Relaxed structures: Zn5Se3Te2

One point defect at a time was put into Zn5Se3Te2: Zn vacancy (site 5 of 5); Se-on-Te antisite (site 1 of 2); Te interstitial. The perfect cell has 40 atoms. Its lattice was held, and the atoms relaxed.

Zn5Se3Te2 (R3m), relaxed in r2SCAN:
{"group": "R3m", "cell": {"a": 4.139, "c": 50.589}, "sites": [["Se", "3a", 0, 0, 0.0469], ["Se", "3a", 0, 0, 0.2534], ["Se", "3a", 0, 0, 0.6501], ["Te", "3a", 0, 0, 0.4473], ["Te", "3a", 0, 0, 0.8521], ["Zn", "3a", 0, 0, 0.205], ["Zn", "3a", 0, 0, 0.3951], ["Zn", "3a", 0, 0, 0.6015], ["Zn", "3a", 0, 0, 0.8002], ["Zn", "3a", 0, 0, 0.9983]]}

A neutral Zn vacancy (site 5 of 5) in Zn5Se3Te2 (R3m), 40-atom cell, relaxed in r2SCAN:
{"group": "R3m", "cell": {"a": 8.279, "c": 50.589}, "sites": [["Se", "3a", 0, 0, 0.1503], ["Se", "3a", 0, 0, 0.5475], ["Se", "3a", 0, 0, 0.7536], ["Se", "9b", 0.0059, 0.5029, 0.5476], ["Se", "9b", 0.1669, 0.3338, 0.087], ["Se", "9b", 0.1669, 0.3338, 0.484], ["Te", "3a", 0, 0, 0.3517], ["Te", "3a", 0, 0, 0.9422], ["Te", "9b", 0.1671, 0.3341, 0.6851], ["Te", "9b", 0.1678, 0.3356, 0.2799], ["Zn", "3a", 0, 0, 0.1024], ["Zn", "3a", 0, 0, 0.2997], ["Zn", "3a", 0, 0, 0.499], ["Zn", "3a", 0, 0, 0.7057], ["Zn", "9b", 0.0127, 0.5064, 0.8921], ["Zn", "9b", 0.1668, 0.3336, 0.436], ["Zn", "9b", 0.1669, 0.3338, 0.0393], ["Zn", "9b", 0.1676, 0.3352, 0.8333], ["Zn", "9b", 0.1735, 0.347, 0.6332]]}

A neutral Zn vacancy (site 5 of 5) in Zn5Se3Te2 (R3m), 40-atom cell, relaxed in PBEsol:
{"group": "R3m", "cell": {"a": 8.224, "c": 50.257}, "sites": [["Se", "3a", 0, 0, 0.0478], ["Se", "3a", 0, 0, 0.2534], ["Se", "3a", 0, 0, 0.6507], ["Se", "9b", 0.0105, 0.5053, 0.0482], ["Se", "9b", 0.1667, 0.3335, 0.5871], ["Se", "9b", 0.1671, 0.3341, 0.9842], ["Te", "3a", 0, 0, 0.4407], ["Te", "3a", 0, 0, 0.8517], ["Te", "9b", 0.1674, 0.3348, 0.1848], ["Te", "9b", 0.168, 0.336, 0.7797], ["Zn", "3a", 0, 0, 0.2053], ["Zn", "3a", 0, 0, 0.6026], ["Zn", "3a", 0, 0, 0.7996], ["Zn", "3a", 0, 0, 0.9992], ["Zn", "9b", 0.014, 0.507, 0.3922], ["Zn", "9b", 0.1667, 0.3334, 0.5393], ["Zn", "9b", 0.167, 0.3339, 0.936], ["Zn", "9b", 0.1674, 0.3348, 0.3337], ["Zn", "9b", 0.1747, 0.3495, 0.1328]]}

A neutral Se-on-Te antisite (site 1 of 2) in Zn5Se3Te2 (R3m), 40-atom cell, relaxed in r2SCAN:
{"group": "R3m", "cell": {"a": 8.279, "c": 50.589}, "sites": [["Se", "3a", 0, 0, 0.0477], ["Se", "3a", 0, 0, 0.2534], ["Se", "3a", 0, 0, 0.6492], ["Se", "3a", 0, 0, 0.8527], ["Se", "9b", 0.0007, 0.5004, 0.6501], ["Se", "9b", 0.167, 0.3339, 0.3802], ["Se", "9b", 0.168, 0.3359, 0.5859], ["Te", "3a", 0, 0, 0.4473], ["Te", "9b", 0.0044, 0.5022, 0.4481], ["Te", "9b", 0.1669, 0.3338, 0.1854], ["Zn", "3a", 0, 0, 0.205], ["Zn", "3a", 0, 0, 0.3951], ["Zn", "3a", 0, 0, 0.6003], ["Zn", "3a", 0, 0, 0.8036], ["Zn", "3a", 0, 0, 0.9988], ["Zn", "9b", 0.0008, 0.5004, 0.8002], ["Zn", "9b", 0.0009, 0.5004, 0.6014], ["Zn", "9b", 0.0019, 0.501, 0.3957], ["Zn", "9b", 0.1672, 0.3343, 0.3314], ["Zn", "9b", 0.1732, 0.3465, 0.5372]]}

A neutral Se-on-Te antisite (site 1 of 2) in Zn5Se3Te2 (R3m), 40-atom cell, relaxed in PBEsol:
{"group": "R3m", "cell": {"a": 8.224, "c": 50.257}, "sites": [["Se", "3a", 0, 0, 0.0478], ["Se", "3a", 0, 0, 0.2534], ["Se", "3a", 0, 0, 0.6492], ["Se", "3a", 0, 0, 0.8527], ["Se", "9b", 0.0008, 0.5004, 0.6502], ["Se", "9b", 0.1669, 0.3339, 0.3802], ["Se", "9b", 0.1679, 0.3358, 0.5858], ["Te", "3a", 0, 0, 0.4473], ["Te", "9b", 0.0048, 0.5024, 0.4481], ["Te", "9b", 0.1669, 0.3338, 0.1854], ["Zn", "3a", 0, 0, 0.205], ["Zn", "3a", 0, 0, 0.3951], ["Zn", "3a", 0, 0, 0.6002], ["Zn", "3a", 0, 0, 0.8037], ["Zn", "3a", 0, 0, 0.9989], ["Zn", "9b", 0.0009, 0.5005, 0.6014], ["Zn", "9b", 0.001, 0.5005, 0.8002], ["Zn", "9b", 0.002, 0.501, 0.3957], ["Zn", "9b", 0.1672, 0.3344, 0.3314], ["Zn", "9b", 0.1732, 0.3464, 0.5372]]}

A neutral Te interstitial in Zn5Se3Te2 (R3m), 40-atom cell, relaxed in r2SCAN:
41
Lattice="8.279 0 0 4.1395 7.1698 0 -4.1395 -2.3899 16.863" pbc="T T T"
Se 2.32 3.759 2.025
Se 5.995 3.531 2.116
Se 0.228 -0.202 2.187
Se 4.22 -0.072 2.373
Zn 7.659 1.904 2.574
Zn 10.549 6.075 2.914
Zn 4.034 2.335 3.038
Zn 7.229 5.202 3.517
Te 8.987 3.256 4.254
Te 4.06 2.491 5.707
Te 10.377 6.152 5.721
Te 6.209 6.102 5.782
Zn 4.121 4.884 6.701
Te 8.136 2.595 6.795
Zn 5.96 1.232 6.903
Zn 2.107 1.282 6.917
Zn 8.298 5.226 7.059
Te 4.131 4.849 9.303
Te 2.116 1.23 9.533
Te 6.114 1.244 9.524
Te 8.287 4.993 9.635
Zn -0.028 0.044 10.333
Zn 2.091 3.668 10.347
Zn 6.183 3.685 10.341
Zn 4.12 0.14 10.698
Se -0.024 0.021 12.764
Se 2.078 3.643 12.772
Se 6.162 3.638 12.773
Se 4.115 0.056 13.059
Zn -0.014 2.44 13.381
Zn -2.051 -1.177 13.565
Zn 2.006 -1.181 13.557
Zn 4.112 2.485 13.577
Se -0.042 2.413 15.786
Se -2.087 -1.219 15.993
Se 1.997 -1.221 15.99
Se 4.079 2.413 16.004
Zn 1.963 1.206 16.546
Zn 6.193 1.201 16.505
Zn 8.221 4.738 16.664
Zn 4.088 4.765 16.787

A neutral Te interstitial in Zn5Se3Te2 (R3m), 40-atom cell, relaxed in PBEsol:
41
Lattice="8.2244 0 0 4.1122 7.1225 0 -4.1122 -2.3742 16.7523" pbc="T T T"
Se 2.293 3.725 2.027
Se 5.98 3.485 2.108
Se 0.281 -0.234 2.188
Se 4.205 -0.074 2.361
Zn 7.658 1.873 2.574
Zn 10.5 6.041 2.895
Zn 4.018 2.315 3.015
Zn 7.195 5.161 3.494
Te 8.94 3.251 4.267
Te 4.006 2.476 5.658
Te 6.141 6.069 5.721
Te 10.3 6.11 5.657
Zn 4.079 4.85 6.653
Zn 5.906 1.228 6.831
Te 8.066 2.601 6.812
Zn 2.071 1.272 6.864
Zn 8.225 5.232 7
Te 4.102 4.818 9.233
Te 6.066 1.235 9.443
Te 2.106 1.219 9.464
Te 8.233 4.986 9.564
Zn -0.032 0.048 10.253
Zn 2.069 3.646 10.262
Zn 6.151 3.662 10.253
Zn 4.095 0.155 10.653
Se -0.024 0.02 12.674
Se 2.059 3.618 12.678
Se 6.123 3.611 12.675
Se 4.088 0.056 13.001
Zn -0.016 2.421 13.291
Zn -2.033 -1.173 13.473
Zn 1.99 -1.179 13.466
Zn 4.084 2.477 13.483
Se -0.049 2.392 15.689
Se -2.076 -1.217 15.891
Se 1.986 -1.22 15.89
Se 4.047 2.398 15.9
Zn 1.949 1.192 16.438
Zn 6.142 1.187 16.397
Zn 8.166 4.704 16.568
Zn 4.061 4.733 16.681
